Relaxed structures: Ga4SnSb2Se

In Ga4SnSb2Se, every Se atom was replaced by S or Te. Each began in the structure of Ga4SnSb2Se, and the atoms and the lattice relaxed within its symmetry.

Ga4SnSb2Se (I-42m), relaxed in LDA (CP2K):
{"group": "I-42m", "cell": {"a": 5.982, "c": 11.968}, "sites": [["Ga", "8i", 0.2478, 0.2478, 0.6219], ["Sb", "4d", 0, 0.5, 0.25], ["Se", "2b", 0, 0, 0.5], ["Sn", "2a", 0, 0, 0]]}

Ga4SnSb2S (I-42m), relaxed in PBEsol (our DFT code):
{"group": "I-42m", "cell": {"a": 5.98, "c": 11.9}, "sites": [["Ga", "8i", 0.2381, 0.2381, 0.6188], ["S", "2b", 0, 0, 0.5], ["Sb", "4d", 0, 0.5, 0.25], ["Sn", "2a", 0, 0, 0]]}

Ga4SnSb2S (I-42m), relaxed in LDA (CP2K):
{"group": "I-42m", "cell": {"a": 5.916, "c": 11.786}, "sites": [["Ga", "8i", 0.239, 0.239, 0.6188], ["S", "2b", 0, 0, 0.5], ["Sb", "4d", 0, 0.5, 0.25], ["Sn", "2a", 0, 0, 0]]}

Ga4SnSb2Te (I-42m), relaxed in PBEsol (our DFT code):
{"group": "I-42m", "cell": {"a": 6.14, "c": 12.333}, "sites": [["Ga", "8i", 0.2413, 0.2413, 0.1264], ["Sb", "4d", 0, 0.5, 0.25], ["Sn", "2a", 0, 0, 0], ["Te", "2b", 0, 0, 0.5]]}

Ga4SnSb2Te (I-42m), relaxed in LDA (CP2K):
{"group": "I-42m", "cell": {"a": 6.078, "c": 12.21}, "sites": [["Ga", "8i", 0.2402, 0.2402, 0.1263], ["Sb", "4d", 0, 0.5, 0.25], ["Sn", "2a", 0, 0, 0], ["Te", "2b", 0, 0, 0.5]]}

Ga4SnSb2S (I-42m), held on the lattice of Ga4SnSb2Se, relaxed in r2SCAN (our DFT code):
{"group": "I-42m", "cell": {"a": 6.061, "c": 12.149}, "sites": [["Ga", "8i", 0.2402, 0.2402, 0.6196], ["S", "2b", 0, 0, 0.5], ["Sb", "4d", 0, 0.5, 0.25], ["Sn", "2a", 0, 0, 0]]}

Ga4SnSb2S (I-42m), held on the lattice of Ga4SnSb2Se, relaxed in PBEsol (our DFT code):
{"group": "I-42m", "cell": {"a": 6.044, "c": 12.086}, "sites": [["Ga", "8i", 0.2388, 0.2388, 0.6192], ["S", "2b", 0, 0, 0.5], ["Sb", "4d", 0, 0.5, 0.25], ["Sn", "2a", 0, 0, 0]]}

Ga4SnSb2S (I-42m), held on the lattice of Ga4SnSb2Se, relaxed in LDA (CP2K):
{"group": "I-42m", "cell": {"a": 5.982, "c": 11.97}, "sites": [["Ga", "8i", 0.2397, 0.2397, 0.6191], ["S", "2b", 0, 0, 0.5], ["Sb", "4d", 0, 0.5, 0.25], ["Sn", "2a", 0, 0, 0]]}
